Relaxed structures: MoSe2

A second layer was laid on a sheet of MoSe2, in different stackings. The atoms and the in-plane lattice relaxed, and the threefold axis kept the layers from sliding.

A sheet of MoSe2, two layers, parallel, Se over a hollow, relaxed in rev-vdW-DF2 (VASP):
6
Lattice="3.3024 0 0 -1.6512 2.86 0 0 0 22.6575" pbc="T T F"
Se 0 1.907 6.4
Mo 0 0 8.075
Se 0 1.907 9.752
Se 1.651 0.953 12.905
Mo 0 1.907 14.583
Se 1.651 0.953 16.258
